Relaxed structures: HgS

In HgS, a fraction x of the S atoms was replaced by Se. Every composition used one cell of 8 atoms with 4 of these sites, and the atoms and the lattice relaxed.

HgS (Pnma), relaxed in r2SCAN+D3(BJ) (VASP):
{"group": "Pnma", "cell": {"a": 7.236, "b": 6.406, "c": 4.266}, "sites": [["Hg", "4c", 0.1079, 0.75, 0.7582], ["S", "4c", 0.1468, 0.25, 0.8886]]}

Hg4SeS3 (Pm), relaxed in r2SCAN+D3(BJ) (VASP):
{"group": "Pm", "cell": {"a": 4.321, "b": 6.46, "c": 7.294, "beta": 90.02}, "sites": [["Hg", "1a", 0.2445, 0, 0.8862], ["Hg", "1a", 0.2629, 0, 0.3981], ["Hg", "1b", 0.7431, 0.5, 0.607], ["Hg", "1b", 0.7571, 0.5, 0.1073], ["S", "1a", 0.6192, 0, 0.6476], ["S", "1b", 0.105, 0.5, 0.8523], ["S", "1b", 0.3945, 0.5, 0.3542], ["Se", "1a", 0.8737, 0, 0.1474]]}

Hg4SeS3 (Pm), relaxed in rev-vdW-DF2 (VASP):
{"group": "Pm", "cell": {"a": 4.319, "b": 6.413, "c": 7.359, "beta": 90.09}, "sites": [["Hg", "1a", 0.2445, 0, 0.8824], ["Hg", "1a", 0.262, 0, 0.3948], ["Hg", "1b", 0.7437, 0.5, 0.6107], ["Hg", "1b", 0.7577, 0.5, 0.111], ["S", "1a", 0.626, 0, 0.6441], ["S", "1b", 0.1124, 0.5, 0.8558], ["S", "1b", 0.3882, 0.5, 0.3578], ["Se", "1a", 0.8655, 0, 0.1434]]}

Hg2SeS (P21/m), relaxed in rev-vdW-DF2 (VASP):
{"group": "P2_1/m", "cell": {"a": 4.35, "b": 6.445, "c": 7.434, "beta": 90.17}, "sites": [["Hg", "2e", 0.2446, 0.25, 0.8822], ["Hg", "2e", 0.2605, 0.25, 0.3946], ["S", "2e", 0.3787, 0.75, 0.3576], ["Se", "2e", 0.1313, 0.75, 0.8563]]}

Hg4Se3S (Pm), relaxed in r2SCAN+D3(BJ) (VASP):
{"group": "Pm", "cell": {"a": 4.413, "b": 6.552, "c": 7.412, "beta": 90.03}, "sites": [["Hg", "1a", 0.2465, 0, 0.8872], ["Hg", "1a", 0.2602, 0, 0.3985], ["Hg", "1b", 0.7421, 0.5, 0.6076], ["Hg", "1b", 0.7594, 0.5, 0.1079], ["S", "1a", 0.6077, 0, 0.6469], ["Se", "1a", 0.8832, 0, 0.1467], ["Se", "1b", 0.1298, 0.5, 0.8517], ["Se", "1b", 0.3711, 0.5, 0.3535]]}

Hg4Se3S (Pm), relaxed in rev-vdW-DF2 (VASP):
{"group": "Pm", "cell": {"a": 4.39, "b": 6.479, "c": 7.502, "beta": 90.08}, "sites": [["Hg", "1a", 0.2469, 0, 0.8823], ["Hg", "1a", 0.2598, 0, 0.3941], ["Hg", "1b", 0.7434, 0.5, 0.6121], ["Hg", "1b", 0.7585, 0.5, 0.1124], ["S", "1a", 0.6168, 0, 0.6423], ["Se", "1a", 0.8734, 0, 0.1417], ["Se", "1b", 0.1403, 0.5, 0.8566], ["Se", "1b", 0.361, 0.5, 0.3586]]}

HgSe (Pnma), unstable to distortion according to a learned potential, relaxed in r2SCAN+D3(BJ) (VASP):
{"group": "Pnma", "cell": {"a": 7.473, "b": 6.591, "c": 4.449}, "sites": [["Hg", "4c", 0.1078, 0.75, 0.7576], ["Se", "4c", 0.1467, 0.25, 0.8749]]}
